Computed properties of Re3MoTe8 (Pm)

This crystal was built from W3MoTe8 (Pm; itself made from WTe2 by substitution) by replacing W by Re.

The geometry is from PBE+D3(BJ) (VASP, 450 eV cutoff) under symmetry constraints.

Computing times, on virtual CPUs of a shared server
Method | k-points | Work | Runs | Total CPU time
PBE+D3(BJ) (VASP) | 6×10×3 | 4 cells of 12 atoms, relaxed | 36 | 6.5 h
r2SCAN+rVV10 (VASP) | 6×10×3 | 3 cells of 12 atoms, fixed geometry | 11 | 2.4 h
This crystal was computed as one of a series. A total includes any relaxation, mostly from another method's geometry, and further runs for band edges, spin states, other properties or references, whose cells and meshes can differ.

A machine-learned potential finds that this structure, once disturbed, distorts and gains at least 59 meV per atom. The density of states is a broadened average over interpolated bands, and can be 20% or more from the value at the Fermi level itself.

The crystal is monoclinic (Pm). Its primitive cell in POSCAR format:
Re3MoTe8
1.0
6.2896 0 0.0037
0 3.4055 0
0.0307 0 13.6298
Mo Te Re
1 8 3
Direct
0.0058 0 0.0127
0.7575 0.5 0.8988
0.2414 0 0.4001
0.7374 0.5 0.3591
0.2686 0 0.8591
0.8754 0 0.656
0.1223 0.5 0.1567
0.6202 0 0.1156
0.3753 0.5 0.6141
0.9945 0.5 0.5123
0.3805 0.5 0.0029
0.6212 0 0.503

Formation energy (eV/atom): PBE+D3(BJ) gives −0.037
Volume per atom (Å³): PBE+D3(BJ) gives 24.33
Density of states within 0.4 eV of E_F (states/eV per atom): PBE+D3(BJ) gives 0.47

It has no band gap in PBE+D3(BJ), and the states at the Fermi level are mainly Re d and Te p.